Computed properties of GaScO3 (R3)

This crystal was derived from GaAlO3 (R3; itself made from Al2O3 by substitution) by replacing Al by Sc.

We optimised the atoms and lattice with plane-wave PBEsol, keeping the symmetry. For comparison we relaxed it with the machine-learned potential MACE-MPA-0.

Computing times, on virtual CPUs of a shared Intel Xeon (Granite Rapids) server
Method | k-points | One run
PBEsol | 7×7×7 | 88 s on 1 CPU
MACE-MPA-0 | n/a | under 1 s on 1 CPU
One run is the wall time to compute the 10-atom cell from scratch, at fixed geometry with those k-points, plus any analysis of its bands, orbitals and charges, which differs between methods.

The crystal is trigonal (R3). Its primitive cell in POSCAR format:
GaScO3
1.0
2.6195 1.5124 4.6338
-2.6195 1.5124 4.6338
0 -3.0247 4.6338
O Sc Ga
6 2 2
Direct
0.714 0.3852 0.1284
0.5885 0.8903 0.2909
0.8903 0.2909 0.5885
0.1284 0.714 0.3852
0.3852 0.1284 0.714
0.2909 0.5885 0.8903
0.9972 0.9972 0.9972
0.7065 0.7065 0.7065
0.4999 0.4999 0.4999
0.2991 0.2991 0.2991

Sc has 6 O at 2.01 to 2.26 Å; Ga has 6 O at 1.93 to 2.17 Å.

At 0 K, MACE-MPA-0 finds no imaginary vibration in a supercell of 80 atoms.

Property | PBEsol | MACE-MPA-0
Band gap (eV) | 3.96 | n/a
Formation energy (eV/atom) | −2.671 | −2.733
Volume per atom (Å³) | 11.01 | 11.44
Bulk modulus (GPa) | n/a | 141
Harmonic-mean electron mass (m_e) | 0.470 | n/a

In PBEsol the gap is indirect; the valence edge is mainly O p.